Relaxed structures from a DFT study of As on Al's site in Al2O3 (R-3c); neutral

They can include metastable forms, forms that only their symmetry keeps from distorting, and reference structures, such as a clean host or a free molecule. Many lattices were held, and may come from another functional.

A supercell with the defect (31 Al, 1 As and 48 O atoms), relaxed in r2SCAN:
80
Lattice="-4.7539 -8.2341 0 -9.5079 0 0 -4.7539 -2.7447 -8.6536" pbc="T T T"
Al -14.262 -8.234 -8.411
Al -9.517 -8.188 -8.436
Al -11.842 -4.133 -8.436
Al -7.166 -4.148 -8.436
O -13.384 -9.589 -7.562
O -8.48 -9.423 -7.603
O -11.153 -8.357 -7.564
O -15.874 -8.316 -7.561
O -13.528 -6.797 -7.562
O -8.772 -6.728 -7.579
O -10.951 -5.509 -7.579
O -6.202 -5.48 -7.565
O -13.43 -4.414 -7.603
O -8.803 -4.231 -7.579
O -11.171 -2.629 -7.565
O -6.615 -2.63 -7.604
As -4.754 -2.743 -6.844
Al -11.879 -6.868 -6.73
Al -7.129 -6.854 -6.73
Al -9.516 -2.748 -6.73
Al -9.508 -5.49 -6.252
Al -16.604 -9.572 -6.239
Al -11.933 -9.594 -6.24
Al -14.25 -5.537 -6.24
O -14.978 -9.716 -5.394
O -12.622 -8.116 -5.394
O -7.859 -8.113 -5.397
O -15.186 -6.874 -5.394
O -10.427 -6.861 -5.408
O -12.604 -5.609 -5.397
O -7.861 -5.601 -5.408
O -10.237 -4.009 -5.409
O -8.062 -2.75 -5.397
O -10.309 -9.683 -5.335
O -5.478 -4.089 -5.334
O -12.736 -2.7 -5.333
Al -14.262 -8.234 -4.551
Al -9.508 -8.219 -4.555
Al -11.872 -4.125 -4.555
Al -7.144 -4.126 -4.555
Al -11.887 -6.861 -4.082
Al -7.131 -6.864 -4.082
Al -9.506 -2.744 -4.082
Al -4.754 -2.745 -4.088
O -10.976 -8.222 -3.222
O -6.209 -8.234 -3.236
O -13.535 -6.974 -3.235
O -8.785 -6.968 -3.248
O -11.151 -5.375 -3.249
O -6.41 -5.393 -3.222
O -8.589 -4.124 -3.249
O -3.825 -4.111 -3.243
O -11.139 -2.853 -3.221
O -6.401 -2.865 -3.243
O -8.782 -1.258 -3.236
O -4.037 -1.256 -3.243
Al -9.508 -5.49 -2.404
Al -4.744 -5.487 -2.411
Al -7.135 -1.383 -2.41
Al -2.384 -1.365 -2.411
Al -14.263 -8.234 -1.911
Al -9.518 -8.233 -1.931
Al -11.879 -4.109 -1.931
Al -7.127 -4.127 -1.931
O -12.621 -8.346 -1.053
O -7.877 -8.349 -1.113
O -5.48 -6.758 -1.055
O -10.236 -6.749 -1.085
O -12.799 -5.473 -1.112
O -8.055 -5.491 -1.085
O -10.234 -4.233 -1.085
O -5.48 -4.228 -1.084
O -7.849 -2.649 -1.113
O -3.109 -2.634 -1.085
O -10.425 -1.367 -1.054
O -5.675 -1.376 -1.084
Al -7.163 -6.865 -0.253
Al -11.872 -6.833 -0.252
Al -9.49 -2.771 -0.252
Al -4.754 -2.745 -0.239

A supercell with the defect (63 Al, 1 As and 96 O atoms), relaxed in r2SCAN:
160
Lattice="9.5079 -5.4894 -4.3268 0 10.9788 -4.3268 9.5079 5.4894 4.3268" pbc="T T T"
As 9.508 5.489 -6.839
Al 9.518 2.698 -6.243
Al 7.085 6.876 -6.243
Al 11.92 6.894 -6.243
O 8.779 -1.476 -5.411
O 8.581 1.357 -5.406
O 11.167 2.627 -5.403
O 6.199 5.484 -5.403
O 13.55 6.753 -5.406
O 6.392 8.358 -5.406
O 11.157 8.358 -5.403
O 8.784 4.149 -5.334
O 11.03 5.533 -5.334
O 8.709 6.786 -5.334
Al 9.514 0.01 -4.564
Al 4.759 8.224 -4.564
Al 14.25 8.235 -4.564
Al 7.116 4.107 -4.55
Al 11.9 4.109 -4.55
Al 9.507 8.252 -4.55
Al 9.497 -2.695 -4.111
Al 7.128 1.368 -4.083
Al 11.887 1.373 -4.09
Al 4.753 5.487 -4.09
Al 9.508 5.489 -4.077
Al 14.266 5.489 -4.083
Al 2.425 9.591 -4.111
Al 7.129 9.611 -4.083
Al 11.883 9.609 -4.09
Al 16.601 9.573 -4.111
O 10.543 -3.93 -3.278
O 10.237 -1.233 -3.252
O 3.321 8.219 -3.252
O 0.833 9.303 -3.278
O 14.965 9.482 -3.252
O 17.148 11.095 -3.278
O 7.859 -2.862 -3.239
O 5.481 -1.254 -3.246
O 8.05 -0.001 -3.244
O 12.807 0.004 -3.25
O 5.479 1.262 -3.246
O 10.235 1.273 -3.248
O 7.848 2.844 -3.227
O 12.615 2.855 -3.244
O 5.672 4.116 -3.244
O 10.436 4.121 -3.233
O 15.183 4.115 -3.246
O 3.107 5.374 -3.25
O 7.858 5.37 -3.233
O 12.628 5.375 -3.227
O 17.361 5.374 -3.246
O 5.492 6.968 -3.248
O 10.229 6.977 -3.233
O 14.991 6.972 -3.244
O 8.046 8.249 -3.227
O 12.796 8.228 -3.248
O 17.565 8.237 -3.239
O 5.482 9.497 -3.244
O 10.236 9.498 -3.244
O 3.1 11.093 -3.239
O 7.861 11.092 -3.246
O 12.608 11.09 -3.25
Al 7.131 -1.369 -2.402
Al 11.886 -1.365 -2.41
Al 4.754 2.746 -2.406
Al 9.507 2.749 -2.402
Al 14.26 2.744 -2.406
Al 2.382 6.856 -2.41
Al 7.135 6.86 -2.402
Al 11.881 6.859 -2.402
Al 16.636 6.861 -2.402
Al 4.756 10.977 -2.402
Al 9.509 10.978 -2.406
Al 14.254 10.977 -2.41
Al 4.757 0 -1.928
Al 9.507 0.006 -1.924
Al 14.252 0.002 -1.936
Al 2.383 4.124 -1.936
Al 7.133 4.117 -1.916
Al 11.884 4.119 -1.916
Al 16.637 4.12 -1.928
Al 4.759 8.231 -1.924
Al 9.506 8.232 -1.916
Al 14.256 8.23 -1.924
Al 7.129 12.348 -1.928
Al 11.888 12.342 -1.936
O 3.839 -1.375 -1.084
O 8.586 -1.366 -1.08
O 13.338 -1.368 -1.081
O 1.644 -0.109 -1.058
O 6.402 -0.108 -1.082
O 11.156 -0.106 -1.087
O 15.892 -0.114 -1.113
O 4.034 1.485 -1.086
O 8.78 1.485 -1.079
O 13.528 1.487 -1.092
O 18.287 1.479 -1.058
O 6.214 2.745 -1.078
O 10.962 2.747 -1.08
O 1.463 2.762 -1.113
O 15.712 2.751 -1.086
O 4.031 4.009 -1.092
O 8.78 4.007 -1.074
O 13.531 4.009 -1.078
O 1.654 5.6 -1.081
O 6.406 5.601 -1.08
O 11.155 5.6 -1.075
O 15.907 5.599 -1.082
O 3.838 6.86 -1.087
O 8.587 6.861 -1.075
O 13.339 6.861 -1.079
O 6.404 8.121 -1.079
O 11.155 8.12 -1.08
O 15.905 8.119 -1.08
O 4.032 9.715 -1.08
O 8.778 9.714 -1.078
O 13.529 9.714 -1.087
O 6.213 10.977 -1.082
O 10.964 10.972 -1.092
O 8.777 12.231 -1.086
O 13.53 12.235 -1.081
O 6.397 13.83 -1.084
O 11.168 13.82 -1.114
O 8.591 15.098 -1.058
Al 2.397 1.404 -0.254
Al 16.6 1.374 -0.254
Al 9.525 13.69 -0.254
Al 7.134 1.371 -0.241
Al 11.882 1.374 -0.247
Al 4.756 5.491 -0.247
Al 9.508 5.489 -0.234
Al 14.261 5.493 -0.241
Al 7.127 9.604 -0.241
Al 11.884 9.604 -0.247
Al 9.508 2.744 0.241
Al 4.776 2.753 0.237
Al 14.243 2.76 0.237
Al 7.13 6.862 0.241
Al 11.885 6.862 0.241
Al 9.504 10.955 0.237
O 5.681 1.369 1.08
O 10.425 1.368 1.075
O 15.13 1.407 1.089
O 7.86 2.638 1.087
O 12.603 2.637 1.07
O 3.161 2.661 1.089
O 5.489 4.235 1.07
O 10.231 4.229 1.088
O 8.055 5.493 1.088
O 12.801 5.489 1.088
O 10.237 6.746 1.088
O 5.48 6.756 1.075
O 7.862 8.342 1.088
O 12.619 8.344 1.074
O 10.43 9.597 1.07
O 10.232 12.4 1.089
Al 7.128 4.125 1.916
Al 11.879 4.11 1.916
Al 9.516 8.233 1.916
Al 9.508 5.489 2.411

A supercell with the defect (31 Al, 1 As and 48 O atoms), relaxed in HSE06:
80
Lattice="-4.7509 -8.2288 0 -9.5018 0 0 -4.7509 -2.7429 -8.6486" pbc="T T T"
Al -14.254 -8.229 -8.407
Al -9.511 -8.183 -8.432
Al -11.836 -4.13 -8.432
Al -7.162 -4.143 -8.432
O -13.376 -9.582 -7.56
O -8.477 -9.422 -7.6
O -11.146 -8.351 -7.562
O -15.864 -8.31 -7.559
O -13.52 -6.792 -7.559
O -8.766 -6.723 -7.577
O -10.943 -5.505 -7.577
O -6.198 -5.476 -7.562
O -13.425 -4.407 -7.6
O -8.797 -4.228 -7.577
O -11.164 -2.627 -7.562
O -6.606 -2.627 -7.601
As -4.751 -2.741 -6.827
Al -11.872 -6.863 -6.73
Al -7.125 -6.849 -6.73
Al -9.51 -2.746 -6.73
Al -16.592 -9.565 -6.238
Al -11.927 -9.587 -6.239
Al -14.241 -5.534 -6.239
Al -9.503 -5.486 -6.25
O -14.969 -9.71 -5.393
O -12.614 -8.111 -5.393
O -7.854 -8.107 -5.396
O -15.176 -6.869 -5.393
O -10.421 -6.857 -5.407
O -12.596 -5.605 -5.396
O -7.856 -5.598 -5.407
O -10.231 -4.006 -5.408
O -8.057 -2.748 -5.396
O -10.298 -9.68 -5.34
O -5.474 -4.081 -5.338
O -12.733 -2.699 -5.337
Al -14.253 -8.229 -4.551
Al -9.503 -8.215 -4.556
Al -11.865 -4.121 -4.556
Al -7.139 -4.123 -4.556
Al -11.879 -6.856 -4.081
Al -7.127 -6.859 -4.081
Al -9.5 -2.742 -4.081
Al -4.751 -2.743 -4.08
O -10.969 -8.217 -3.223
O -6.205 -8.228 -3.236
O -13.526 -6.97 -3.236
O -8.78 -6.963 -3.249
O -11.144 -5.371 -3.249
O -6.405 -5.388 -3.223
O -8.583 -4.121 -3.25
O -3.823 -4.108 -3.243
O -11.133 -2.851 -3.222
O -6.397 -2.863 -3.243
O -8.777 -1.257 -3.236
O -4.035 -1.255 -3.244
Al -9.502 -5.486 -2.406
Al -4.741 -5.484 -2.412
Al -7.131 -1.381 -2.411
Al -2.382 -1.364 -2.412
Al -14.254 -8.229 -1.911
Al -9.513 -8.227 -1.931
Al -11.871 -4.106 -1.931
Al -7.123 -4.124 -1.931
O -12.613 -8.341 -1.056
O -7.872 -8.344 -1.114
O -5.477 -6.753 -1.057
O -10.23 -6.744 -1.087
O -12.791 -5.469 -1.114
O -8.05 -5.488 -1.087
O -10.227 -4.229 -1.086
O -5.476 -4.225 -1.086
O -7.844 -2.647 -1.115
O -3.107 -2.631 -1.086
O -10.419 -1.366 -1.057
O -5.672 -1.375 -1.085
Al -7.158 -6.861 -0.255
Al -11.866 -6.829 -0.254
Al -9.484 -2.768 -0.254
Al -4.751 -2.743 -0.242

A supercell with the defect (31 Al, 1 As and 48 O atoms), relaxed in PBEsol:
80
Lattice="-4.7727 -8.2666 0 -9.5455 0 0 -4.7727 -2.7555 -8.6721" pbc="T T T"
Al -9.556 -8.221 -8.454
Al -7.194 -4.163 -8.454
Al -11.889 -4.148 -8.453
Al -14.319 -8.266 -8.428
O -13.434 -9.626 -7.581
O -8.515 -9.464 -7.619
O -15.939 -8.351 -7.58
O -11.198 -8.391 -7.583
O -13.584 -6.82 -7.58
O -8.808 -6.753 -7.598
O -10.993 -5.529 -7.598
O -6.224 -5.502 -7.584
O -13.487 -4.429 -7.618
O -8.838 -4.248 -7.598
O -11.216 -2.637 -7.583
O -6.638 -2.638 -7.62
As -4.773 -2.754 -6.855
Al -7.158 -6.881 -6.75
Al -9.553 -2.758 -6.75
Al -11.927 -6.894 -6.75
Al -16.67 -9.611 -6.252
Al -11.979 -9.631 -6.253
Al -14.307 -5.558 -6.252
Al -9.546 -5.511 -6.265
O -15.036 -9.756 -5.408
O -12.671 -8.146 -5.409
O -7.889 -8.143 -5.412
O -15.249 -6.901 -5.408
O -10.471 -6.888 -5.422
O -12.653 -5.633 -5.411
O -7.891 -5.625 -5.422
O -10.277 -4.023 -5.423
O -8.096 -2.761 -5.411
O -10.349 -9.724 -5.348
O -5.498 -4.103 -5.347
O -12.79 -2.709 -5.346
Al -14.319 -8.267 -4.566
Al -9.546 -8.252 -4.57
Al -11.919 -4.141 -4.57
Al -7.172 -4.142 -4.57
Al -11.934 -6.887 -4.091
Al -7.16 -6.89 -4.091
Al -9.544 -2.755 -4.091
Al -4.773 -2.756 -4.095
O -8.82 -6.997 -3.257
O -11.196 -5.395 -3.258
O -8.622 -4.14 -3.258
O -3.838 -4.127 -3.252
O -6.428 -2.878 -3.252
O -4.054 -1.259 -3.252
O -11.017 -8.253 -3.231
O -6.232 -8.266 -3.246
O -13.589 -7.003 -3.245
O -6.437 -5.412 -3.231
O -11.184 -2.866 -3.23
O -8.818 -1.261 -3.245
Al -9.546 -5.511 -2.415
Al -4.764 -5.509 -2.421
Al -7.163 -1.387 -2.421
Al -2.393 -1.371 -2.422
Al -14.319 -8.267 -1.914
Al -9.555 -8.266 -1.934
Al -11.927 -4.126 -1.934
Al -7.156 -4.142 -1.934
O -12.669 -8.381 -1.059
O -7.906 -8.384 -1.116
O -10.275 -6.774 -1.09
O -5.501 -6.783 -1.06
O -12.852 -5.496 -1.116
O -8.09 -5.511 -1.09
O -10.274 -4.252 -1.089
O -5.501 -4.246 -1.09
O -7.88 -2.657 -1.117
O -3.121 -2.643 -1.09
O -10.469 -1.373 -1.059
O -5.699 -1.381 -1.089
Al -11.919 -6.861 -0.258
Al -7.191 -6.891 -0.258
Al -9.529 -2.782 -0.258
Al -4.773 -2.756 -0.245
